Crystal record: Nb2MnVPt4 (Cmmm)

This crystal was built from TaMnPt2 (I4/mmm) by replacing 50% of the Mn by V in an ordered pattern, then replacing Ta by Nb.

How was it computed?
Our DFT code relaxed the cell in r2SCAN, with our DFT code's soft PAW datasets, plane waves to 500 eV, Gaussian smearing of 0.1 eV. A copy was also relaxed with the hybrid HSE06 (our DFT code) and PBEsol (our DFT code).

Computing times, on virtual CPUs of a shared AMD EPYC server
Method | k-points | One run
r2SCAN (our DFT code) | 9×9×7 | 1.9 min on 2 CPUs
PBEsol (our DFT code) | 9×9×7 | 97 s on 1 CPU
r2SCAN (our DFT code, second run) | 9×9×7 | 1.8 min on 1 CPU
MS-B86bl (VASP) | 9×9×7 | not given
HSE06 (our DFT code) | 7×7×6 | 81 s on 12 CPUs
HISS (our DFT code) | 7×7×6 | 2.4 min on 12 CPUs
PBEsol+DMFT (w2dynamics) | 8×8×6 | not given
One run is the wall time to compute the 8-atom cell from scratch, at fixed geometry with those k-points, plus any analysis of its bands, orbitals and charges, which differs between methods. DMFT's k-points and times are for primitive cells, which can have fewer atoms, and one run covers its bands and all the iterations of its loop.

r2SCAN tends to overstate a metal's moments. The formation energy's elemental references include antiferromagnetic fcc Mn. HSE06 tends to make a metal's bands too wide and its moments too large, so a GGA is often nearer to measurement. The density of states is a broadened average over interpolated bands, and can be 20% or more from the value at the Fermi level itself. Bulk Nb2MnVPt4 was computed with parallel spins. At its relaxed geometry under PBEsol, the lower of two antiparallel starts ends about 75 meV per magnetic atom higher, and no other order was tried. That test may not hold for r2SCAN, which finds much larger moments.

Where are the atoms?
The crystal is orthorhombic, Cmmm (No. 65), with a = 5.536 Å, b = 7.994 Å, c = 5.528 Å. Its sites are V 2b (0, 1/2, 0); Mn 2d (0, 0, 1/2); Nb 2a (0, 0, 0), 2c (0, 1/2, 1/2); Pt 8m (1/4, 1/4, 0.249).

What is known of its stability?
At 0 K, r2SCAN finds no imaginary vibration at the zone centre.

What does the calculation predict?
Property | r2SCAN | HSE06 | PBEsol
Formation energy (eV/atom) | −0.649 | −0.742 | −0.573
Spin moment per atom (μB) | 0.47 | 0.56 | 0.28
Volume per atom (Å³) | 15.29 | 15.42 | 14.77
Bulk modulus (GPa) | n/a | n/a | 250
Density of states at E_F (states/eV per atom) | 0.70 | 0.40 | 0.67

It has no band gap in r2SCAN, and the states at the Fermi level are mainly Nb d, V d and Pt d. It has none in HSE06 or HISS either. Dynamical mean-field theory (PBEsol+DMFT in w2dynamics; U = 6 eV and J = 0.76 eV on Mn d; U = 3 eV and J = 0.48 eV on Nb d; U = 4.9 eV and J = 0.64 eV on V d) describes the paramagnet at 600 K. Such results depend on U and J. The paramagnet is a bad metal, in which d electrons of Mn scatter too strongly to form quasiparticles, so it has no mass enhancement. It has unscreened d moments of up to 3.1 μB.